Trigonal Ta2Ru2Ni3Si8 from first principles

The starting structure is that of NiSi2 (Fm-3m), with 1/5 of the Si replaced by Ta and 2/5 of the Ni replaced by Ru in one ordered arrangement.

Method
Structure relaxed by PBEsol in the program Quantum ESPRESSO. Relaxed separately: the machine-learned potential MACE-MPA-0.

Computing times, on virtual CPUs of a shared server
Method | k-points | One run
PBEsol (Quantum ESPRESSO) | 10×10×10 | 24 min on 16 CPUs
MACE-MPA-0 | n/a | under 1 s on 1 CPU
One run is the wall time to compute the 15-atom cell from scratch, at fixed geometry with those k-points, plus any analysis of its bands, orbitals and charges, which differs between methods.

A machine-learned potential finds that this structure, once disturbed, distorts and gains at least 15 meV per atom. The density of states is a broadened average over interpolated bands, and can be 20% or more from the value at the Fermi level itself. The properties listed below are for a state with no moment on Ni. The k-mesh alone can make changes of about 3% in the density of states, so its trend here is hardly resolved.

Structure
data_Ta2Ru2Ni3Si8
_symmetry_space_group_name_H-M 'R3m'
_symmetry_Int_Tables_number 160
_cell_length_a 3.877
_cell_length_b 3.877
_cell_length_c 50.438
_cell_angle_alpha 90
_cell_angle_beta 90
_cell_angle_gamma 120
loop_
_atom_site_label
_atom_site_fract_x
_atom_site_fract_y
_atom_site_fract_z
Si1 0 0 0.351
Si2 0 0 0.0501
Si3 0 0 0.7478
Si4 0 0 0.4446
Si5 0 0 0.8489
Si6 0 0 0.5546
Si7 0 0 0.2499
Si8 0 0 0.9517
Ni1 0 0 0.0041
Ni2 0 0 0.3974
Ni3 0 0 0.6019
Ru1 0 0 0.7953
Ru2 0 0 0.2016
Ta1 0 0 0.1496
Ta2 0 0 0.6514

Properties
Property | PBEsol | MACE-MPA-0
Formation energy (eV/atom) | −0.349 | −0.288
Volume per atom (Å³) | 14.59 | 14.98
Bulk modulus (GPa) | n/a | 166
Density of states within 0.4 eV of E_F (states/eV per atom) | 0.46 | n/a

It has no band gap in PBEsol.

Stability
At 0 K, MACE-MPA-0 finds it unstable, with imaginary vibration in a supercell of 60 atoms (down to 45i cm⁻¹).